Computed properties of Li2PbSnS5 (P3m1)

This crystal was derived from Cu2PbSnTe5 (P3m1; itself made from Ge2Sb2Te5 by substitution) by replacing Te by S, then replacing Cu by Li.

How was it computed?
VASP relaxed the cell in rev-vdW-DF2, with PBE PAW potentials (Li_sv, S, Sn_d, Pb_d), a 520 eV cutoff, Gaussian smearing of 0.1 eV. A copy was also relaxed with LDA (GPAW).

Computing times, on virtual CPUs of a shared Intel Xeon server
Method | k-points | One run
rev-vdW-DF2 (VASP) | 11×11×3 | not given
LDA (GPAW) | 11×11×3 | 2.8 min on 2 CPUs
rSCAN (GPAW) | 11×11×3 | 4.3 min on 4 CPUs
One run is the wall time to compute the 9-atom cell from scratch, at fixed geometry with those k-points, plus any analysis of its bands, orbitals and charges, which differs between methods.

The formation energy's elemental references include the S8 molecule. The density of states is a broadened average over interpolated bands, and can be 20% or more from the value at the Fermi level itself.

Where are the atoms?
{"space_group": "P3m1 (No. 156)", "abc_angstrom": [3.773, 3.773, 15.055], "angles": [90, 90, 120], "sites": [["Li", "1b", 0.3333, 0.6667, 0.9354], ["Li", "1c", 0.6667, 0.3333, 0.0747], ["Sn", "1a", 0, 0, 0.6879], ["S", "1a", 0, 0, 0], ["S", "1c", 0.6667, 0.3333, 0.7879], ["S", "1b", 0.3333, 0.6667, 0.1985], ["S", "1b", 0.3333, 0.6667, 0.5922], ["S", "1c", 0.6667, 0.3333, 0.4141], ["Pb", "1a", 0, 0, 0.3092]]}

What does the calculation predict?
Property | rev-vdW-DF2 | LDA
Formation energy (eV/atom) | −0.648 | −0.650
Volume per atom (Å³) | 20.62 | 19.27
Density of states at E_F (states/eV per atom) | 0.27 | 0.24

It has no band gap in rev-vdW-DF2, and the states at the Fermi level are mainly S p.